Crystal record: Cu4CoPtNi2 (P4mm)

Cu4CoPtNi2 was modelled from Fe4CoPtNi2 (P4mm; itself made from CoFe by substitution) by replacing Fe by Cu.

How was it computed?
We optimised the atoms and lattice with plane-wave PBE in VASP, keeping the symmetry. For comparison we relaxed it with the machine-learned potential PET-OMat-S.

Computing times, on virtual CPUs of a shared server
Method | k-points | One run
PBE (VASP) | 12×12×4 | 3.9 min on 6 CPUs
PET-OMat-S | n/a | under 1 s on 1 CPU
One run is the wall time to compute the 8-atom cell from scratch, at fixed geometry with those k-points, plus any analysis of its bands, orbitals and charges, which differs between methods.

A machine-learned potential finds that this structure, once disturbed, distorts and gains at least 26 meV per atom. The density of states is a broadened average over interpolated bands, and can be 20% or more from the value at the Fermi level itself. The spins were started parallel, and another order may lie lower.

Where are the atoms?
The crystal is tetragonal (P4mm). Its primitive cell in extended XYZ format, in Å:
8
Lattice="2.9167 0 0 0 2.9167 0 0 0 11.3284" pbc="T T T"
Cu 0 0 11.123
Cu 0 0 3.024
Cu 0 0 5.743
Cu 0 0 8.432
Co 1.458 1.458 4.395
Ni 1.458 1.458 7.072
Ni 1.458 1.458 9.77
Pt 1.458 1.458 1.42

What does the calculation predict?
Formation energy (eV/atom): PBE gives 0.077, PET-OMat-S gives 0.075
Spin moment per atom (μB): PBE gives 0.27
Volume per atom (Å³): PBE gives 12.05, PET-OMat-S gives 11.91
Bulk modulus (GPa): PET-OMat-S gives 175
Density of states at E_F (states/eV per atom): PBE gives 1.06

It has no band gap in PBE, and the states at the Fermi level are mainly Ni d and Co d.

What is known of its stability?
At 0 K, PET-OMat-S finds it unstable, with imaginary vibration in a supercell of 32 atoms (down to 60i cm⁻¹). In PBE it is unstable against its elements.